Relaxed structures: VTaC2

In VTaC2, every V atom was replaced by Al, Ti, Cr or Nb. Each began in the structure of VTaC2, and the atoms and the lattice relaxed within its symmetry.

TiTaC2 (P4/mmm), held on the lattice of VTaC2, relaxed in PBEsol:
{"group": "P4/mmm", "cell": {"a": 3.051, "c": 4.297}, "sites": [["C", "1b", 0, 0, 0.5], ["C", "1c", 0.5, 0.5, 0], ["Ta", "1a", 0, 0, 0], ["Ti", "1d", 0.5, 0.5, 0.5]]}
